Relaxed structures: CdZn5S5Se

One point defect at a time was put into CdZn5S5Se: Se-on-S antisite (site 3 of 3); S-on-Se antisite; Zn-on-Cd antisite. The perfect cell has 48 atoms. Its lattice was held, and the atoms relaxed.

CdZn5S5Se (R3), relaxed in HSE06:
{"group": "R3", "cell": {"a": 6.787, "c": 19.259}, "sites": [["Cd", "3a", 0, 0, 0.6678], ["S", "3a", 0, 0, 0.459], ["S", "3a", 0, 0, 0.7986], ["S", "9b", 0.0183, 0.3365, 0.9565], ["Se", "3a", 0, 0, 0.1226], ["Zn", "3a", 0, 0, 0.3344], ["Zn", "3a", 0, 0, 0.9947], ["Zn", "9b", 0.0018, 0.3403, 0.1678]]}

CdZn5S5Se (R3), relaxed in r2SCAN+D4:
{"group": "R3", "cell": {"a": 6.719, "c": 19.102}, "sites": [["Cd", "3a", 0, 0, 0.6678], ["S", "3a", 0, 0, 0.4592], ["S", "3a", 0, 0, 0.799], ["S", "9b", 0.0203, 0.337, 0.9563], ["Se", "3a", 0, 0, 0.1222], ["Zn", "3a", 0, 0, 0.335], ["Zn", "3a", 0, 0, 0.9945], ["Zn", "9b", 0.0019, 0.3401, 0.1678]]}

A neutral Se-on-S antisite (site 3 of 3) in CdZn5S5Se (R3), 48-atom cell, relaxed in HSE06:
{"group": "R3", "cell": {"a": 13.574, "c": 19.259}, "sites": [["Cd", "3a", 0, 0, 0.3366], ["Cd", "9b", 0.0008, 0.5, 0.332], ["S", "3a", 0, 0, 0.5411], ["S", "9b", 0.0021, 0.501, 0.5406], ["S", "9b", 0.0089, 0.8399, 0.0426], ["S", "9b", 0.0095, 0.341, 0.0432], ["S", "9b", 0.1579, 0.6682, 0.0443], ["S", "9b", 0.1649, 0.1572, 0.7102], ["S", "9b", 0.1662, 0.3335, 0.5346], ["Se", "3a", 0, 0, 0.2018], ["Se", "3a", 0, 0, 0.8781], ["Se", "9b", 0.1674, 0.335, 0.2111], ["Zn", "3a", 0, 0, 0.0062], ["Zn", "3a", 0, 0, 0.6656], ["Zn", "9b", 0, 0.5, 0.0056], ["Zn", "9b", 0.0011, 0.3312, 0.8319], ["Zn", "9b", 0.0033, 0.8373, 0.4995], ["Zn", "9b", 0.1631, 0.6702, 0.8309], ["Zn", "9b", 0.1647, 0.6668, 0.4989], ["Zn", "9b", 0.1666, 0.833, 0.9984]]}

A neutral Se-on-S antisite (site 3 of 3) in CdZn5S5Se (R3), 48-atom cell, relaxed in PBEsol:
{"group": "R3", "cell": {"a": 13.396, "c": 19.051}, "sites": [["Cd", "3a", 0, 0, 0.3365], ["Cd", "9b", 0.0008, 0.5001, 0.3317], ["S", "3a", 0, 0, 0.5412], ["S", "9b", 0.0022, 0.501, 0.5407], ["S", "9b", 0.0094, 0.8401, 0.0427], ["S", "9b", 0.01, 0.3413, 0.0434], ["S", "9b", 0.1575, 0.6685, 0.0445], ["S", "9b", 0.1647, 0.1567, 0.7104], ["S", "9b", 0.1661, 0.3335, 0.5342], ["Se", "3a", 0, 0, 0.2014], ["Se", "3a", 0, 0, 0.8785], ["Se", "9b", 0.1673, 0.335, 0.2114], ["Zn", "3a", 0, 0, 0.0066], ["Zn", "3a", 0, 0, 0.6651], ["Zn", "9b", 0.0001, 0.5, 0.0058], ["Zn", "9b", 0.0001, 0.8313, 0.8321], ["Zn", "9b", 0.0014, 0.3312, 0.8318], ["Zn", "9b", 0.0033, 0.8375, 0.4994], ["Zn", "9b", 0.1628, 0.6704, 0.8307], ["Zn", "9b", 0.1667, 0.833, 0.9979]]}

A neutral Se-on-S antisite (site 3 of 3) in CdZn5S5Se (R3), 48-atom cell, relaxed in r2SCAN:
{"group": "R3", "cell": {"a": 13.483, "c": 19.189}, "sites": [["Cd", "3a", 0, 0, 0.3368], ["Cd", "9b", 0.0008, 0.5, 0.3319], ["S", "3a", 0, 0, 0.541], ["S", "9b", 0.0021, 0.5011, 0.5406], ["S", "9b", 0.0098, 0.8406, 0.0428], ["S", "9b", 0.0105, 0.3417, 0.0435], ["S", "9b", 0.1571, 0.6684, 0.0446], ["S", "9b", 0.1647, 0.1563, 0.7104], ["S", "9b", 0.1662, 0.3335, 0.5343], ["Se", "3a", 0, 0, 0.2016], ["Se", "3a", 0, 0, 0.8785], ["Se", "9b", 0.1674, 0.335, 0.2114], ["Zn", "3a", 0, 0, 0.0063], ["Zn", "3a", 0, 0, 0.6651], ["Zn", "9b", 0, 0.5, 0.0056], ["Zn", "9b", 0.0012, 0.3313, 0.8317], ["Zn", "9b", 0.0032, 0.8372, 0.4993], ["Zn", "9b", 0.1629, 0.6701, 0.8308], ["Zn", "9b", 0.1648, 0.6668, 0.4988], ["Zn", "9b", 0.1666, 0.833, 0.9979]]}

A neutral Se-on-S antisite (site 3 of 3) in CdZn5S5Se (R3), 48-atom cell, relaxed in r2SCAN+D4:
{"group": "R3", "cell": {"a": 13.438, "c": 19.102}, "sites": [["Cd", "3a", 0, 0, 0.3369], ["Cd", "9b", 0.0008, 0.5001, 0.332], ["S", "3a", 0, 0, 0.5409], ["S", "9b", 0.0022, 0.5011, 0.5405], ["S", "9b", 0.0099, 0.8406, 0.0428], ["S", "9b", 0.0106, 0.3417, 0.0435], ["S", "9b", 0.157, 0.6685, 0.0446], ["S", "9b", 0.1646, 0.1562, 0.7104], ["S", "9b", 0.1662, 0.3335, 0.5342], ["Se", "3a", 0, 0, 0.2016], ["Se", "3a", 0, 0, 0.8785], ["Se", "9b", 0.1674, 0.335, 0.2115], ["Zn", "3a", 0, 0, 0.0064], ["Zn", "3a", 0, 0, 0.6649], ["Zn", "9b", 0, 0.5, 0.0057], ["Zn", "9b", 0.0012, 0.3313, 0.8318], ["Zn", "9b", 0.0032, 0.8372, 0.4994], ["Zn", "9b", 0.1628, 0.6701, 0.8308], ["Zn", "9b", 0.1648, 0.6667, 0.4988], ["Zn", "9b", 0.1666, 0.833, 0.9977]]}

A neutral S-on-Se antisite in CdZn5S5Se (R3), 48-atom cell, relaxed in HSE06:
{"group": "R3", "cell": {"a": 13.574, "c": 19.259}, "sites": [["Cd", "3a", 0, 0, 0.3321], ["Cd", "9b", 0.0011, 0.5006, 0.333], ["S", "3a", 0, 0, 0.201], ["S", "3a", 0, 0, 0.5406], ["S", "3a", 0, 0, 0.8771], ["S", "9b", 0.0016, 0.5008, 0.5406], ["S", "9b", 0.009, 0.8418, 0.0422], ["S", "9b", 0.0095, 0.3412, 0.0437], ["S", "9b", 0.159, 0.6682, 0.0434], ["S", "9b", 0.1642, 0.1564, 0.7112], ["S", "9b", 0.1676, 0.8324, 0.5352], ["Se", "9b", 0.0003, 0.5007, 0.8775], ["Zn", "3a", 0, 0, 0.0005], ["Zn", "3a", 0, 0, 0.665], ["Zn", "9b", 0.0001, 0.5001, 0.6653], ["Zn", "9b", 0.0006, 0.3308, 0.8326], ["Zn", "9b", 0.0007, 0.8364, 0.8339], ["Zn", "9b", 0.0034, 0.8363, 0.4989], ["Zn", "9b", 0.1667, 0.8329, 0.339], ["Zn", "9b", 0.168, 0.1638, 0.1647]]}

A neutral S-on-Se antisite in CdZn5S5Se (R3), 48-atom cell, relaxed in PBEsol:
{"group": "R3", "cell": {"a": 13.396, "c": 19.051}, "sites": [["Cd", "3a", 0, 0, 0.3318], ["Cd", "9b", 0.0012, 0.5006, 0.3328], ["S", "3a", 0, 0, 0.2006], ["S", "3a", 0, 0, 0.5406], ["S", "3a", 0, 0, 0.8774], ["S", "9b", 0.0017, 0.5009, 0.5407], ["S", "9b", 0.0095, 0.8422, 0.0424], ["S", "9b", 0.01, 0.3415, 0.0439], ["S", "9b", 0.1587, 0.6685, 0.0437], ["S", "9b", 0.164, 0.1558, 0.7115], ["S", "9b", 0.1676, 0.8323, 0.5349], ["Se", "9b", 0.0003, 0.5008, 0.8778], ["Zn", "3a", 0, 0, 0.0004], ["Zn", "3a", 0, 0, 0.6645], ["Zn", "9b", 0.0001, 0.5001, 0.6649], ["Zn", "9b", 0.0008, 0.3309, 0.8325], ["Zn", "9b", 0.0009, 0.8367, 0.8339], ["Zn", "9b", 0.0034, 0.8365, 0.4989], ["Zn", "9b", 0.1667, 0.8329, 0.3392], ["Zn", "9b", 0.1683, 0.1638, 0.1645]]}

A neutral S-on-Se antisite in CdZn5S5Se (R3), 48-atom cell, relaxed in r2SCAN:
{"group": "R3", "cell": {"a": 13.483, "c": 19.189}, "sites": [["Cd", "3a", 0, 0, 0.332], ["Cd", "9b", 0.0012, 0.5006, 0.3329], ["S", "3a", 0, 0, 0.2007], ["S", "3a", 0, 0, 0.5405], ["S", "3a", 0, 0, 0.8774], ["S", "9b", 0.0016, 0.5008, 0.5406], ["S", "9b", 0.0099, 0.8426, 0.0424], ["S", "9b", 0.0104, 0.3419, 0.0439], ["S", "9b", 0.1582, 0.6684, 0.0437], ["S", "9b", 0.1641, 0.1554, 0.7115], ["S", "9b", 0.1676, 0.3352, 0.5349], ["Se", "9b", 0.0003, 0.5007, 0.8778], ["Zn", "3a", 0, 0, 0.0005], ["Zn", "3a", 0, 0, 0.6645], ["Zn", "9b", 0.0001, 0.5001, 0.6649], ["Zn", "9b", 0.0006, 0.331, 0.8324], ["Zn", "9b", 0.0007, 0.8366, 0.8339], ["Zn", "9b", 0.0033, 0.8363, 0.4988], ["Zn", "9b", 0.1667, 0.833, 0.3391], ["Zn", "9b", 0.1681, 0.1639, 0.1645]]}

A neutral S-on-Se antisite in CdZn5S5Se (R3), 48-atom cell, relaxed in r2SCAN+D4:
{"group": "R3", "cell": {"a": 13.438, "c": 19.102}, "sites": [["Cd", "3a", 0, 0, 0.3321], ["Cd", "9b", 0.0013, 0.5007, 0.3331], ["S", "3a", 0, 0, 0.2006], ["S", "3a", 0, 0, 0.5405], ["S", "3a", 0, 0, 0.8775], ["S", "9b", 0.0016, 0.5009, 0.5405], ["S", "9b", 0.01, 0.8426, 0.0424], ["S", "9b", 0.0105, 0.342, 0.0439], ["S", "9b", 0.1582, 0.6685, 0.0437], ["S", "9b", 0.164, 0.1553, 0.7115], ["S", "9b", 0.1676, 0.8324, 0.5349], ["Se", "9b", 0.0003, 0.5008, 0.8779], ["Zn", "3a", 0, 0, 0.0005], ["Zn", "3a", 0, 0, 0.6644], ["Zn", "9b", 0.0001, 0.5001, 0.6647], ["Zn", "9b", 0.0006, 0.331, 0.8325], ["Zn", "9b", 0.0007, 0.8366, 0.8339], ["Zn", "9b", 0.0033, 0.8363, 0.4989], ["Zn", "9b", 0.1667, 0.833, 0.3391], ["Zn", "9b", 0.1681, 0.164, 0.1645]]}

A neutral Zn-on-Cd antisite in CdZn5S5Se (R3), 48-atom cell, relaxed in HSE06:
{"group": "R3", "cell": {"a": 13.574, "c": 19.259}, "sites": [["Cd", "9b", 0.166, 0.8323, 0.6655], ["S", "3a", 0, 0, 0.2086], ["S", "3a", 0, 0, 0.5417], ["S", "9b", 0.0009, 0.501, 0.2009], ["S", "9b", 0.0083, 0.3404, 0.0434], ["S", "9b", 0.0104, 0.8411, 0.0446], ["S", "9b", 0.1651, 0.164, 0.3739], ["S", "9b", 0.1666, 0.3334, 0.8748], ["S", "9b", 0.1672, 0.1581, 0.71], ["Se", "3a", 0, 0, 0.8774], ["Se", "9b", 0.1669, 0.8324, 0.2099], ["Zn", "3a", 0, 0, 0.0055], ["Zn", "3a", 0, 0, 0.3318], ["Zn", "3a", 0, 0, 0.6663], ["Zn", "9b", 0.0008, 0.3305, 0.8323], ["Zn", "9b", 0.0009, 0.8303, 0.8322], ["Zn", "9b", 0.0029, 0.8389, 0.497], ["Zn", "9b", 0.003, 0.5013, 0.0047], ["Zn", "9b", 0.1661, 0.1628, 0.1673], ["Zn", "9b", 0.1679, 0.3361, 0.9997]]}

A neutral Zn-on-Cd antisite in CdZn5S5Se (R3), 48-atom cell, relaxed in PBEsol:
{"group": "R3", "cell": {"a": 13.396, "c": 19.051}, "sites": [["Cd", "9b", 0.166, 0.8322, 0.6651], ["S", "3a", 0, 0, 0.2087], ["S", "3a", 0, 0, 0.5418], ["S", "9b", 0.001, 0.5011, 0.2005], ["S", "9b", 0.0087, 0.3407, 0.0436], ["S", "9b", 0.0109, 0.8415, 0.0449], ["S", "9b", 0.1651, 0.1638, 0.3739], ["S", "9b", 0.1666, 0.3334, 0.875], ["S", "9b", 0.167, 0.1576, 0.7102], ["Se", "3a", 0, 0, 0.8777], ["Se", "9b", 0.1669, 0.8323, 0.2102], ["Zn", "3a", 0, 0, 0.0057], ["Zn", "3a", 0, 0, 0.3316], ["Zn", "3a", 0, 0, 0.6659], ["Zn", "9b", 0.0011, 0.3305, 0.8323], ["Zn", "9b", 0.0012, 0.8303, 0.8322], ["Zn", "9b", 0.0029, 0.8391, 0.4967], ["Zn", "9b", 0.0031, 0.5015, 0.0049], ["Zn", "9b", 0.1662, 0.1626, 0.1673], ["Zn", "9b", 0.168, 0.3362, 0.9994]]}

A neutral Zn-on-Cd antisite in CdZn5S5Se (R3), 48-atom cell, relaxed in r2SCAN:
{"group": "R3", "cell": {"a": 13.483, "c": 19.189}, "sites": [["Cd", "9b", 0.166, 0.8322, 0.6653], ["S", "3a", 0, 0, 0.2088], ["S", "3a", 0, 0, 0.5417], ["S", "9b", 0.001, 0.5011, 0.2005], ["S", "9b", 0.0091, 0.341, 0.0436], ["S", "9b", 0.0114, 0.8418, 0.045], ["S", "9b", 0.1651, 0.1638, 0.3739], ["S", "9b", 0.1666, 0.3334, 0.8748], ["S", "9b", 0.1671, 0.1572, 0.7103], ["Se", "3a", 0, 0, 0.8778], ["Se", "9b", 0.1669, 0.8323, 0.2102], ["Zn", "3a", 0, 0, 0.0056], ["Zn", "3a", 0, 0, 0.3317], ["Zn", "3a", 0, 0, 0.6659], ["Zn", "9b", 0.0009, 0.3305, 0.8322], ["Zn", "9b", 0.001, 0.8304, 0.8321], ["Zn", "9b", 0.0027, 0.8389, 0.4967], ["Zn", "9b", 0.0032, 0.5014, 0.0047], ["Zn", "9b", 0.1661, 0.1627, 0.1673], ["Zn", "9b", 0.168, 0.3363, 0.9994]]}

A neutral Zn-on-Cd antisite in CdZn5S5Se (R3), 48-atom cell, relaxed in r2SCAN+D4:
{"group": "R3", "cell": {"a": 13.438, "c": 19.102}, "sites": [["Cd", "9b", 0.166, 0.8322, 0.6653], ["S", "3a", 0, 0, 0.2088], ["S", "3a", 0, 0, 0.5417], ["S", "9b", 0.0011, 0.5012, 0.2005], ["S", "9b", 0.0092, 0.341, 0.0436], ["S", "9b", 0.0115, 0.8419, 0.045], ["S", "9b", 0.1651, 0.1638, 0.3739], ["S", "9b", 0.1666, 0.3334, 0.8748], ["S", "9b", 0.1671, 0.1571, 0.7103], ["Se", "3a", 0, 0, 0.8778], ["Se", "9b", 0.1669, 0.8323, 0.2102], ["Zn", "3a", 0, 0, 0.0057], ["Zn", "3a", 0, 0, 0.3317], ["Zn", "3a", 0, 0, 0.6658], ["Zn", "9b", 0.0009, 0.3306, 0.8323], ["Zn", "9b", 0.001, 0.8304, 0.8322], ["Zn", "9b", 0.0027, 0.8389, 0.4967], ["Zn", "9b", 0.0032, 0.5015, 0.0048], ["Zn", "9b", 0.1661, 0.1627, 0.1673], ["Zn", "9b", 0.1681, 0.3363, 0.9993]]}
